Relaxed structures: CuInSSe

A uniaxial stress strained CuInSSe along [100]. Positive strain is tensile. Indices refer to the conventional cell of the ordered crystal (Pmm2). On the tetragonal axes of the simpler crystal in which S and Se aren't told apart, [100] is of the type <100>. The atoms and the rest of the lattice relaxed, so that the only stress is the imposed one.

CuInSSe (Pmm2), relaxed in r2SCAN (GPAW):
{"group": "Pmm2", "cell": {"a": 4.014, "b": 4.036, "c": 5.65}, "sites": [["Cu", "1a", 0, 0, 0.0213], ["In", "1d", 0.5, 0.5, 0.4858], ["S", "1b", 0, 0.5, 0.219], ["Se", "1c", 0.5, 0, 0.7738]]}

CuInSSe (Pmm2), -0.75% uniaxial strain along [100], relaxed in PBEsol (GPAW):
{"group": "Pmm2", "cell": {"a": 3.962, "b": 4.006, "c": 5.634}, "sites": [["Cu", "1a", 0, 0, 0.0216], ["In", "1d", 0.5, 0.5, 0.4862], ["S", "1b", 0, 0.5, 0.215], ["Se", "1c", 0.5, 0, 0.7772]]}

CuInSSe (Pmm2), -1.5% uniaxial strain along [100], relaxed in PBEsol (GPAW):
{"group": "Pmm2", "cell": {"a": 3.932, "b": 4.006, "c": 5.663}, "sites": [["Cu", "1a", 0, 0, 0.0226], ["In", "1d", 0.5, 0.5, 0.4868], ["S", "1b", 0, 0.5, 0.2145], ["Se", "1c", 0.5, 0, 0.7761]]}

CuInSSe (Pmm2), -2.25% uniaxial strain along [100], relaxed in PBEsol (GPAW):
{"group": "Pmm2", "cell": {"a": 3.902, "b": 4.006, "c": 5.691}, "sites": [["Cu", "1a", 0, 0, 0.0236], ["In", "1d", 0.5, 0.5, 0.4874], ["S", "1b", 0, 0.5, 0.214], ["Se", "1c", 0.5, 0, 0.7751]]}

CuInSSe (Pmm2), -2.25% uniaxial strain along [100], relaxed in r2SCAN (GPAW):
{"group": "Pmm2", "cell": {"a": 3.925, "b": 4.034, "c": 5.733}, "sites": [["Cu", "1a", 0, 0, 0.0241], ["In", "1d", 0.5, 0.5, 0.4875], ["S", "1b", 0, 0.5, 0.2174], ["Se", "1c", 0.5, 0, 0.7709]]}

CuInSSe (Pmm2), -2.25% uniaxial strain along [100], other dimensions held, relaxed in PBEsol (GPAW):
{"group": "Pmm2", "cell": {"a": 3.902, "b": 4.006, "c": 5.605}, "sites": [["Cu", "1a", 0, 0, 0.024], ["In", "1d", 0.5, 0.5, 0.4872], ["S", "1b", 0, 0.5, 0.2129], ["Se", "1c", 0.5, 0, 0.776]]}
